Relaxed structures: Nb4W5

Films of Nb4W5 with (100) faces were cut to different thicknesses. Each has the bulk's composition, and bare surfaces. The in-plane lattice was held at the bulk's, and all atoms relaxed.

The (100) surface of Nb4W5 (I4/mmm), 4.8 Å film, relaxed in r2SCAN:
9
Lattice="9.673 0 0 0 3.2121 0 0 0 16.2952" pbc="T T F"
Nb 0 0 6.729
W 3.396 0 6.718
W 6.277 0 6.718
Nb 1.683 1.606 8.148
W 4.837 1.606 8.148
Nb 7.99 1.606 8.148
Nb 0 0 9.566
W 3.396 0 9.577
W 6.277 0 9.577

The (100) surface of Nb4W5 (I4/mmm), 4.8 Å film, relaxed in PBEsol:
9
Lattice="9.6074 0 0 0 3.1938 0 0 0 16.2952" pbc="T T F"
Nb 0 0 6.723
W 3.343 0 6.72
W 6.264 0 6.72
Nb 1.664 1.597 8.148
W 4.804 1.597 8.148
Nb 7.944 1.597 8.148
Nb 0 0 9.572
W 3.343 0 9.575
W 6.264 0 9.575

The (100) surface of Nb4W5 (I4/mmm), 4.8 Å film, relaxed in r2SCAN+D3(BJ)-ATM:
9
Lattice="9.6496 0 0 0 3.2049 0 0 0 16.2952" pbc="T T F"
Nb 0 0 6.729
W 3.386 0 6.71
W 6.263 0 6.71
Nb 1.682 1.602 8.148
W 4.825 1.602 8.148
Nb 7.968 1.602 8.148
Nb 0 0 9.566
W 3.386 0 9.585
W 6.263 0 9.585

The (100) surface of Nb4W5 (I4/mmm), 9.6 Å film, relaxed in r2SCAN:
18
Lattice="9.673 0 0 0 3.2121 0 0 0 21.0988" pbc="T T F"
Nb 0 0 6.585
W 3.574 0 6.65
W 6.099 0 6.65
Nb 1.685 1.606 8.046
Nb 7.988 1.606 8.046
W 4.837 1.606 8.288
Nb 0 0 9.683
W 3.212 0 9.773
W 6.461 0 9.773
W 1.625 1.606 11.326
W 8.048 1.606 11.326
Nb 4.837 1.606 11.416
W 0 0 12.811
Nb 3.151 0 13.053
Nb 6.522 0 13.053
W 1.263 1.606 14.449
W 8.41 1.606 14.449
Nb 4.837 1.606 14.514

The (100) surface of Nb4W5 (I4/mmm), 9.6 Å film, relaxed in PBEsol:
18
Lattice="9.6074 0 0 0 3.1938 0 0 0 21.0988" pbc="T T F"
Nb 0 0 6.598
W 3.528 0 6.678
W 6.079 0 6.678
Nb 1.669 1.597 8.061
Nb 7.938 1.597 8.061
W 4.804 1.597 8.304
Nb 0 0 9.677
W 3.189 0 9.777
W 6.419 0 9.777
W 1.615 1.597 11.322
W 7.992 1.597 11.322
Nb 4.804 1.597 11.422
W 0 0 12.795
Nb 3.135 0 13.038
Nb 6.473 0 13.038
W 1.275 1.597 14.421
W 8.332 1.597 14.421
Nb 4.804 1.597 14.501

The (100) surface of Nb4W5 (I4/mmm), 9.6 Å film, relaxed in r2SCAN+D3(BJ)-ATM:
18
Lattice="9.6496 0 0 0 3.2049 0 0 0 21.0988" pbc="T T F"
Nb 0 0 6.588
W 3.562 0 6.652
W 6.088 0 6.652
Nb 1.68 1.602 8.052
Nb 7.969 1.602 8.052
W 4.825 1.602 8.291
Nb 0 0 9.685
W 3.204 0 9.774
W 6.446 0 9.774
W 1.621 1.602 11.325
W 8.029 1.602 11.325
Nb 4.825 1.602 11.414
W 0 0 12.808
Nb 3.144 0 13.047
Nb 6.505 0 13.047
W 1.263 1.602 14.447
W 8.386 1.602 14.447
Nb 4.825 1.602 14.51

The (100) surface of Nb4W5 (I4/mmm), 14.4 Å film, relaxed in r2SCAN:
27
Lattice="9.673 0 0 0 3.2121 0 0 0 25.9025" pbc="T T F"
Nb 0 0 6.578
W 3.564 0 6.622
W 6.109 0 6.622
Nb 1.672 1.606 8.03
Nb 8.001 1.606 8.03
W 4.837 1.606 8.238
Nb 0 0 9.721
W 3.198 0 9.751
W 6.475 0 9.751
W 1.593 1.606 11.345
Nb 4.837 1.606 11.321
W 8.08 1.606 11.345
W 0 0 12.951
Nb 3.166 0 12.951
Nb 6.507 0 12.951
W 1.593 1.606 14.557
Nb 4.837 1.606 14.581
W 8.08 1.606 14.557
Nb 0 0 16.182
W 3.198 0 16.151
W 6.475 0 16.151
W 4.837 1.606 17.664
Nb 1.672 1.606 17.873
Nb 8.001 1.606 17.873
Nb 0 0 19.324
W 3.564 0 19.281
W 6.109 0 19.281

The (100) surface of Nb4W5 (I4/mmm), 14.4 Å film, relaxed in PBEsol:
27
Lattice="9.6074 0 0 0 3.1938 0 0 0 25.9025" pbc="T T F"
Nb 0 0 6.613
W 3.515 0 6.67
W 6.093 0 6.67
Nb 1.657 1.597 8.06
Nb 7.951 1.597 8.06
W 4.804 1.597 8.27
Nb 0 0 9.735
W 3.175 0 9.774
W 6.432 0 9.774
Nb 4.804 1.597 11.339
W 1.583 1.597 11.356
W 8.025 1.597 11.356
W 0 0 12.951
Nb 3.149 0 12.951
Nb 6.458 0 12.951
W 1.583 1.597 14.546
W 8.025 1.597 14.546
Nb 4.804 1.597 14.563
W 3.175 0 16.129
W 6.432 0 16.129
Nb 0 0 16.168
W 4.804 1.597 17.633
Nb 1.657 1.597 17.843
Nb 7.951 1.597 17.843
W 3.515 0 19.233
W 6.093 0 19.233
Nb 0 0 19.29

The (100) surface of Nb4W5 (I4/mmm), 14.4 Å film, relaxed in r2SCAN+D3(BJ)-ATM:
27
Lattice="9.6496 0 0 0 3.2049 0 0 0 25.9025" pbc="T T F"
Nb 0 0 6.587
W 3.552 0 6.63
W 6.098 0 6.63
Nb 1.667 1.602 8.041
Nb 7.983 1.602 8.041
W 4.825 1.602 8.247
Nb 0 0 9.728
W 3.191 0 9.758
W 6.459 0 9.758
W 1.59 1.602 11.349
Nb 4.825 1.602 11.326
W 8.06 1.602 11.349
W 0 0 12.951
Nb 3.16 0 12.951
Nb 6.49 0 12.951
W 1.59 1.602 14.553
Nb 4.825 1.602 14.576
W 8.06 1.602 14.553
W 3.191 0 16.144
W 6.459 0 16.144
Nb 0 0 16.175
W 4.825 1.602 17.655
Nb 1.667 1.602 17.862
Nb 7.983 1.602 17.862
Nb 0 0 19.315
W 3.552 0 19.272
W 6.098 0 19.272

The (100) surface of Nb4W5 (I4/mmm), 19.2 Å film, relaxed in r2SCAN:
36
Lattice="9.673 0 0 0 3.2121 0 0 0 30.7061" pbc="T T F"
Nb 0 0 6.563
W 3.568 0 6.606
W 6.105 0 6.606
Nb 1.677 1.606 8.009
Nb 7.996 1.606 8.009
W 4.837 1.606 8.233
Nb 0 0 9.696
W 3.198 0 9.74
W 6.475 0 9.74
W 1.597 1.606 11.324
Nb 4.837 1.606 11.32
W 8.076 1.606 11.324
W 0 0 12.917
Nb 3.166 0 12.937
Nb 6.507 0 12.937
W 1.604 1.606 14.533
W 8.069 1.606 14.533
Nb 4.837 1.606 14.614
Nb 0 0 16.092
W 3.232 0 16.173
W 6.441 0 16.173
Nb 1.67 1.606 17.769
W 4.837 1.606 17.789
Nb 8.003 1.606 17.769
Nb 0 0 19.386
W 3.24 0 19.382
W 6.433 0 19.382
W 1.639 1.606 20.966
Nb 4.837 1.606 21.011
W 8.034 1.606 20.966
W 0 0 22.473
Nb 3.16 0 22.697
Nb 6.513 0 22.697
W 1.269 1.606 24.1
Nb 4.837 1.606 24.144
W 8.404 1.606 24.1

The (100) surface of Nb4W5 (I4/mmm), 19.2 Å film, relaxed in PBEsol:
36
Lattice="9.6074 0 0 0 3.1938 0 0 0 30.7061" pbc="T T F"
Nb 0 0 6.611
W 3.522 0 6.665
W 6.086 0 6.665
Nb 1.66 1.597 8.058
Nb 7.948 1.597 8.058
W 4.804 1.597 8.277
Nb 0 0 9.727
W 3.175 0 9.776
W 6.432 0 9.776
W 1.587 1.597 11.352
Nb 4.804 1.597 11.353
W 8.021 1.597 11.352
W 0 0 12.932
Nb 3.152 0 12.953
Nb 6.455 0 12.953
W 1.594 1.597 14.538
W 8.013 1.597 14.538
Nb 4.804 1.597 14.613
Nb 0 0 16.093
W 3.209 0 16.168
W 6.398 0 16.168
Nb 1.652 1.597 17.753
W 4.804 1.597 17.774
Nb 7.956 1.597 17.753
Nb 0 0 19.353
W 3.217 0 19.354
W 6.39 0 19.354
W 1.628 1.597 20.93
W 7.979 1.597 20.93
Nb 4.804 1.597 20.98
W 0 0 22.429
Nb 3.144 0 22.648
Nb 6.463 0 22.648
W 1.282 1.597 24.041
W 8.325 1.597 24.041
Nb 4.804 1.597 24.095

The (100) surface of Nb4W5 (I4/mmm), 19.2 Å film, relaxed in r2SCAN+D3(BJ)-ATM:
36
Lattice="9.6496 0 0 0 3.2049 0 0 0 30.7061" pbc="T T F"
Nb 0 0 6.577
W 3.556 0 6.619
W 6.093 0 6.619
Nb 1.672 1.602 8.026
Nb 7.978 1.602 8.026
W 4.825 1.602 8.247
Nb 0 0 9.708
W 3.19 0 9.752
W 6.459 0 9.752
W 1.593 1.602 11.333
Nb 4.825 1.602 11.33
W 8.057 1.602 11.333
W 0 0 12.923
Nb 3.16 0 12.942
Nb 6.49 0 12.942
W 1.601 1.602 14.535
W 8.049 1.602 14.535
Nb 4.825 1.602 14.614
Nb 0 0 16.092
W 3.224 0 16.171
W 6.425 0 16.171
Nb 1.665 1.602 17.764
W 4.825 1.602 17.783
Nb 7.985 1.602 17.764
Nb 0 0 19.377
W 3.232 0 19.373
W 6.418 0 19.373
W 1.635 1.602 20.954
Nb 4.825 1.602 20.998
W 8.015 1.602 20.954
W 0 0 22.459
Nb 3.153 0 22.68
Nb 6.496 0 22.68
W 1.268 1.602 24.087
Nb 4.825 1.602 24.13
W 8.381 1.602 24.087
